Relaxed structures: BiFeAl2O6

In BiFeAl2O6, every Fe atom was replaced by Sc, Ti, V or Ru. Each began in the structure of BiFeAl2O6, and the atoms and the lattice relaxed within its symmetry.

BiFeAl2O6 (R3), spin-polarized, not the ground state, relaxed in PBE (our DFT code):
{"group": "R3", "cell": {"a": 5.208, "c": 13.444}, "sites": [["Al", "3a", 0, 0, 0.2172], ["Al", "3a", 0, 0, 0.7221], ["Bi", "3a", 0, 0, 0.9879], ["Fe", "3a", 0, 0, 0.5105], ["O", "9b", 0.0483, 0.7082, 0.7948], ["O", "9b", 0.1099, 0.3488, 0.2903]]}

BiScAl2O6 (R3), relaxed in PBEsol (GPAW):
{"group": "R3", "cell": {"a": 5.231, "c": 13.221}, "sites": [["Al", "3a", 0, 0, 0.2188], ["Al", "3a", 0, 0, 0.722], ["Bi", "3a", 0, 0, 0.9876], ["O", "9b", 0.0643, 0.7227, 0.7948], ["O", "9b", 0.1114, 0.3482, 0.2916], ["Sc", "3a", 0, 0, 0.5055]]}

BiTiAl2O6 (R3), spin-polarized, relaxed in PBEsol (GPAW):
{"group": "R3", "cell": {"a": 5.191, "c": 13.321}, "sites": [["Al", "3a", 0, 0, 0.2761], ["Al", "3a", 0, 0, 0.7836], ["Bi", "3a", 0, 0, 0.013], ["O", "9b", 0.0079, 0.6235, 0.5388], ["O", "9b", 0.0174, 0.4457, 0.0437], ["Ti", "3a", 0, 0, 0.4869]]}

BiVAl2O6 (R3), spin-polarized, relaxed in PBEsol (GPAW):
{"group": "R3", "cell": {"a": 5.173, "c": 13.352}, "sites": [["Al", "3a", 0, 0, 0.275], ["Al", "3a", 0, 0, 0.785], ["Bi", "3a", 0, 0, 0.0106], ["O", "9b", 0.0083, 0.6262, 0.5398], ["O", "9b", 0.0181, 0.4447, 0.045], ["V", "3a", 0, 0, 0.4819]]}

BiVAl2O6 (R3), spin-polarized, relaxed in PBE (our DFT code):
{"group": "R3", "cell": {"a": 5.212, "c": 13.506}, "sites": [["Al", "3a", 0, 0, 0.215], ["Al", "3a", 0, 0, 0.7254], ["Bi", "3a", 0, 0, 0.9905], ["O", "9b", 0.0493, 0.7089, 0.7933], ["O", "9b", 0.1116, 0.3508, 0.2876], ["V", "3a", 0, 0, 0.5194]]}

BiScAl2O6 (R3), held on the lattice of BiFeAl2O6, relaxed in PBEsol (GPAW):
{"group": "R3", "cell": {"a": 5.169, "c": 13.299}, "sites": [["Al", "3a", 0, 0, 0.2783], ["Al", "3a", 0, 0, 0.7819], ["Bi", "3a", 0, 0, 0.0124], ["O", "9b", 0.008, 0.6102, 0.5385], ["O", "9b", 0.014, 0.4469, 0.0415], ["Sc", "3a", 0, 0, 0.4943]]}

BiScAl2O6 (R3), held on the lattice of BiFeAl2O6, relaxed in PBE (our DFT code):
{"group": "R3", "cell": {"a": 5.208, "c": 13.445}, "sites": [["Al", "3a", 0, 0, 0.2784], ["Al", "3a", 0, 0, 0.7816], ["Bi", "3a", 0, 0, 0.0113], ["O", "9b", 0.007, 0.6094, 0.5387], ["O", "9b", 0.0135, 0.4469, 0.0419], ["Sc", "3a", 0, 0, 0.4937]]}
